Crystal record: RuRh2Ga3 (P4/mmm)

This crystal was built from IrRh2Ga3 (P4/mmm) by replacing Ir by Ru.

Structure relaxed by r2SCAN in our DFT code. Relaxed separately: the hybrid HSE06 (our DFT code).

Computing times, on virtual CPUs of a shared AMD EPYC server
Method | k-points | One run
r2SCAN (our DFT code) | 12×12×4 | 36 s on 1 CPU
rSCAN (VASP) | 12×12×4 | not given
HSE06 (our DFT code) | 10×10×3 | 35 s on 4 CPUs
One run is the wall time to compute the 6-atom cell from scratch, at fixed geometry with those k-points, plus any analysis of its bands, orbitals and charges, which differs between methods.

The plasma energy is the unscreened one, from the bands' slopes on the Fermi surface, which was sampled on a fine grid of its own, and not on the k-mesh. It is not the plasmon's energy, which is shifted by transitions between bands. Among metals that have been measured, Drude fits to optical data mostly come within 10% of such values for simple and noble metals. They are up to about 40% lower for transition metals and their compounds, and lower still for strongly correlated ones. The mean over directions is a root mean square. The product ρλ of resistivity and mean free path follows from the Fermi surface alone, which was sampled on a fine grid of its own, and not on the k-mesh. It assumes one mean free path λ for all electrons, and gives neither ρ nor λ by itself. The smaller it is, the less resistivity a thin film's or wire's surfaces add. As a guide to real films it is rough: among metals that have been measured, fits to resistivity against thickness match it for some, and are larger for most, at times tenfold. The mean over directions is a harmonic one. HSE06 tends to make a metal's bands too wide and its moments too large, so a GGA is often nearer to measurement.

The crystal is tetragonal (P4/mmm). Its primitive cell in JSON:
{"lattice_angstrom": [[3.0056, 0.0, 0.0], [0.0, 3.0056, 0.0], [0.0, 0.0, 8.9565]], "species": ["Ga", "Ga", "Ga", "Rh", "Rh", "Ru"], "fractional": [[0.5, 0.5, 0.5], [0.5, 0.5, 0.1612], [0.5, 0.5, 0.8388], [0.0, 0.0, 0.3347], [0.0, 0.0, 0.6653], [0.0, 0.0, 0.0]]}

Property | Method and value
Formation energy (eV/atom) | r2SCAN gives −0.631, HSE06 gives −0.821
Volume per atom (Å³) | r2SCAN gives 13.49, HSE06 gives 13.42
Drude plasma energy (mean over directions), in eV | r2SCAN gives 4.81
Resistivity times mean free path, ρλ (mean over directions), in 10⁻¹⁶ Ω m² | r2SCAN gives 16.4

It has no band gap in r2SCAN, and the states at the Fermi level are mainly Rh d and Ru d. It has none in HSE06 either.

At 0 K, PBEsol in our DFT code finds an imaginary vibration in a supercell of 192 atoms, which may only come from too few k-points, though PBEsol in the program VASP finds no imaginary vibration at the zone centre.